CoCu2Pt9 (C2/m)

This crystal was built from CoPt3 (R-3m) by replacing 66.7% of the Co by Cu in an ordered pattern.

Structure relaxed by r2SCAN in a DFT program. Relaxed separately: PBEsol and the machine-learned potential PET-OMat-S.

Computing times, on virtual CPUs of a shared AMD EPYC server
Method | k-points | One run
r2SCAN | 8×8×4 | 2.7 min on 4 CPUs
PBEsol | 8×8×4 | 1.9 min on 2 CPUs
r2SCAN+rVV10 | 8×8×4 | 1.9 min on 4 CPUs
PET-OMat-S | n/a | under 1 s on 1 CPU
PBEsol+DMFT (w2dynamics) | 8×8×4 | not given
One run is the wall time to compute the 12-atom cell from scratch, at fixed geometry with those k-points, plus any analysis of its bands, orbitals and charges, which differs between methods. DMFT's k-points and times are for primitive cells, which can have fewer atoms, and one run covers its bands and all the iterations of its loop.

r2SCAN tends to overstate a metal's moments. The density of states is a broadened average over interpolated bands, and can be 20% or more from the value at the Fermi level itself. Bulk CoCu2Pt9 was computed with parallel spins. At its relaxed geometry under PBEsol, the lower of two antiparallel starts ends within 15 meV per magnetic atom, so the true order is left open.

The crystal is monoclinic, C2/m (No. 12), with a = 4.755 Å, b = 8.227 Å, c = 9.047 Å, β = 100.0°. Its sites are Cu 4g (0, 0.168, 0); Co 2b (0, 1/2, 0); Pt 2c (0, 0, 1/2), 4h (0, 0.334, 1/2), 8j (0.245, 0.335, 0.234), 4i (0.245, 0, 0.232).

Formation energy (eV/atom): r2SCAN gives −0.074, PBEsol gives −0.026, PET-OMat-S gives −0.049
Spin moment per atom (μB): r2SCAN gives 0.30, PBEsol gives 0.25
Volume per atom (Å³): r2SCAN gives 14.52, PBEsol gives 14.21, PET-OMat-S gives 14.76
Bulk modulus (GPa): PBEsol gives 260, PET-OMat-S gives 210
Density of states within 0.4 eV of E_F (states/eV per atom): r2SCAN gives 1.00, PBEsol gives 1.27
Shear modulus (GPa): PBEsol gives 82, PET-OMat-S gives 65
Debye temperature from elasticity (K): PBEsol gives 288, PET-OMat-S gives 257

It has no band gap in r2SCAN, and the states at the Fermi level are mainly Pt d. Dynamical mean-field theory (PBEsol+DMFT in w2dynamics; U = 7.3 eV and J = 0.88 eV on Co d) describes the paramagnet at 600 K. Such results depend on U and J. The paramagnet is a metal whose carriers scatter off the localised d electrons of Co, so no mass enhancement is given. It has unscreened d moments of up to 1.7 μB.

At 0 K, r2SCAN finds no imaginary vibration at the zone centre. Its r2SCAN energy of mixing from CoPt3 and CuPt3 in the R-3m structure is +12 meV/atom.